Relaxed structures: NiSi

Biaxial strain was applied to NiSi in the (001) plane. Positive strain is tensile. The atoms and the rest of the lattice relaxed, so that the only stress is the imposed one.

NiSi (P213), relaxed in AM05 (VASP):
{"group": "P2_13", "cell": {"a": 4.459}, "sites": [["Ni", "4a", 0.101, 0.101, 0.101], ["Si", "4a", 0.0967, 0.5967, 0.9033]]}

NiSi (P213), relaxed in SCAN+rVV10 (VASP):
{"group": "P2_13", "cell": {"a": 4.443}, "sites": [["Ni", "4a", 0.0996, 0.0996, 0.0996], ["Si", "4a", 0.0963, 0.5963, 0.9037]]}

NiSi (P213), -1% biaxial strain in the (001) plane, relaxed in r2SCAN (our DFT code):
{"group": "P2_12_12_1", "cell": {"a": 4.42, "b": 4.42, "c": 4.532}, "sites": [["Ni", "4a", 0.0965, 0.1064, 0.1003], ["Si", "4a", 0.0933, 0.6007, 0.9029]]}

NiSi (P213), -1% biaxial strain in the (001) plane, relaxed in PBEsol (our DFT code):
{"group": "P2_12_12_1", "cell": {"a": 4.423, "b": 4.423, "c": 4.534}, "sites": [["Ni", "4a", 0.0964, 0.1059, 0.1001], ["Si", "4a", 0.093, 0.6001, 0.9034]]}

NiSi (P213), -1% biaxial strain in the (001) plane, relaxed in AM05 (VASP):
{"group": "P2_12_12_1", "cell": {"a": 4.415, "b": 4.415, "c": 4.523}, "sites": [["Ni", "4a", 0.0962, 0.1058, 0.1005], ["Si", "4a", 0.093, 0.6003, 0.9029]]}

NiSi (P213), -1% biaxial strain in the (001) plane, relaxed in SCAN+rVV10 (VASP):
{"group": "P2_12_12_1", "cell": {"a": 4.398, "b": 4.398, "c": 4.506}, "sites": [["Ni", "4a", 0.0971, 0.1041, 0.0973], ["Si", "4a", 0.0943, 0.5993, 0.9041]]}

NiSi (P213), -1% biaxial strain in the (001) plane, relaxed in HSE06 (our DFT code):
{"group": "P2_12_12_1", "cell": {"a": 4.419, "b": 4.419, "c": 4.549}, "sites": [["Ni", "4a", 0.0959, 0.1119, 0.1007], ["Si", "4a", 0.0917, 0.6022, 0.9029]]}

NiSi (P213), -2% biaxial strain in the (001) plane, relaxed in r2SCAN (our DFT code):
{"group": "P2_12_12_1", "cell": {"a": 4.376, "b": 4.376, "c": 4.605}, "sites": [["Ni", "4a", 0.0905, 0.1115, 0.1002], ["Si", "4a", 0.0886, 0.6047, 0.9016]]}

NiSi (P213), -2% biaxial strain in the (001) plane, relaxed in PBEsol (our DFT code):
{"group": "P2_12_12_1", "cell": {"a": 4.379, "b": 4.379, "c": 4.611}, "sites": [["Ni", "4a", 0.0895, 0.1117, 0.1003], ["Si", "4a", 0.0879, 0.6044, 0.902]]}

NiSi (P213), -2% biaxial strain in the (001) plane, relaxed in AM05 (VASP):
{"group": "P2_12_12_1", "cell": {"a": 4.37, "b": 4.37, "c": 4.598}, "sites": [["Ni", "4a", 0.0893, 0.1116, 0.101], ["Si", "4a", 0.0877, 0.6046, 0.9014]]}

NiSi (P213), -2% biaxial strain in the (001) plane, relaxed in SCAN+rVV10 (VASP):
{"group": "P2_12_12_1", "cell": {"a": 4.354, "b": 4.354, "c": 4.578}, "sites": [["Ni", "4a", 0.0887, 0.1098, 0.0985], ["Si", "4a", 0.0891, 0.6031, 0.9023]]}

NiSi (P213), -2% biaxial strain in the (001) plane, relaxed in HSE06 (our DFT code):
{"group": "P2_12_12_1", "cell": {"a": 4.374, "b": 4.374, "c": 4.609}, "sites": [["Ni", "4a", 0.0901, 0.1153, 0.1011], ["Si", "4a", 0.0878, 0.6051, 0.9013]]}

NiSi (P213), -3% biaxial strain in the (001) plane, relaxed in r2SCAN (our DFT code):
{"group": "P2_12_12_1", "cell": {"a": 4.331, "b": 4.331, "c": 4.682}, "sites": [["Ni", "4a", 0.0846, 0.1162, 0.1003], ["Si", "4a", 0.0838, 0.6088, 0.9002]]}

NiSi (P213), -3% biaxial strain in the (001) plane, relaxed in PBEsol (our DFT code):
{"group": "P2_12_12_1", "cell": {"a": 4.334, "b": 4.334, "c": 4.689}, "sites": [["Ni", "4a", 0.0835, 0.1166, 0.1006], ["Si", "4a", 0.083, 0.6084, 0.9005]]}

NiSi (P213), -3% biaxial strain in the (001) plane, relaxed in AM05 (VASP):
{"group": "P2_12_12_1", "cell": {"a": 4.326, "b": 4.326, "c": 4.675}, "sites": [["Ni", "4a", 0.0824, 0.117, 0.1014], ["Si", "4a", 0.0821, 0.6089, 0.8997]]}

NiSi (P213), -3% biaxial strain in the (001) plane, relaxed in SCAN+rVV10 (VASP):
{"group": "P2_12_12_1", "cell": {"a": 4.309, "b": 4.309, "c": 4.653}, "sites": [["Ni", "4a", 0.0842, 0.1157, 0.0954], ["Si", "4a", 0.0854, 0.6075, 0.9012]]}

NiSi (P213), -3% biaxial strain in the (001) plane, relaxed in HSE06 (our DFT code):
{"group": "P2_12_12_1", "cell": {"a": 4.329, "b": 4.329, "c": 4.675}, "sites": [["Ni", "4a", 0.0852, 0.1184, 0.1011], ["Si", "4a", 0.0841, 0.6082, 0.8999]]}

NiSi (P213), -3% biaxial strain in the (001) plane, relaxed in HSEsol (our DFT code):
{"group": "P2_12_12_1", "cell": {"a": 4.297, "b": 4.297, "c": 4.642}, "sites": [["Ni", "4a", 0.0834, 0.1189, 0.1012], ["Si", "4a", 0.0831, 0.6085, 0.8994]]}

NiSi (P213), -3% biaxial strain in the (001) plane, relaxed in LDA (CP2K):
{"group": "P2_12_12_1", "cell": {"a": 4.291, "b": 4.291, "c": 4.652}, "sites": [["Ni", "4a", 0.0819, 0.1186, 0.101], ["Si", "4a", 0.0813, 0.6087, 0.901]]}

NiSi (P213), -3% biaxial strain in the (001) plane, other dimensions held, relaxed in r2SCAN (our DFT code):
{"group": "P2_12_12_1", "cell": {"a": 4.331, "b": 4.331, "c": 4.465}, "sites": [["Ni", "4a", 0.0931, 0.1071, 0.1001], ["Si", "4a", 0.0914, 0.6023, 0.9016]]}

NiSi (P213), -3% biaxial strain in the (001) plane, other dimensions held, relaxed in PBEsol (our DFT code):
{"group": "P2_12_12_1", "cell": {"a": 4.334, "b": 4.334, "c": 4.468}, "sites": [["Ni", "4a", 0.0928, 0.107, 0.1001], ["Si", "4a", 0.091, 0.6019, 0.9021]]}

NiSi (P213), -3% biaxial strain in the (001) plane, other dimensions held, relaxed in AM05 (VASP):
{"group": "P2_12_12_1", "cell": {"a": 4.326, "b": 4.326, "c": 4.459}, "sites": [["Ni", "4a", 0.0925, 0.1071, 0.1005], ["Si", "4a", 0.0908, 0.6021, 0.9016]]}

NiSi (P213), -3% biaxial strain in the (001) plane, other dimensions held, relaxed in SCAN+rVV10 (VASP):
{"group": "P2_12_12_1", "cell": {"a": 4.309, "b": 4.309, "c": 4.443}, "sites": [["Ni", "4a", 0.0975, 0.102, 0.0999], ["Si", "4a", 0.0941, 0.5989, 0.9029]]}

NiSi (P213), -3% biaxial strain in the (001) plane, other dimensions held, relaxed in HSE06 (our DFT code):
{"group": "P2_12_12_1", "cell": {"a": 4.329, "b": 4.329, "c": 4.463}, "sites": [["Ni", "4a", 0.0926, 0.1105, 0.1001], ["Si", "4a", 0.0905, 0.6032, 0.9017]]}
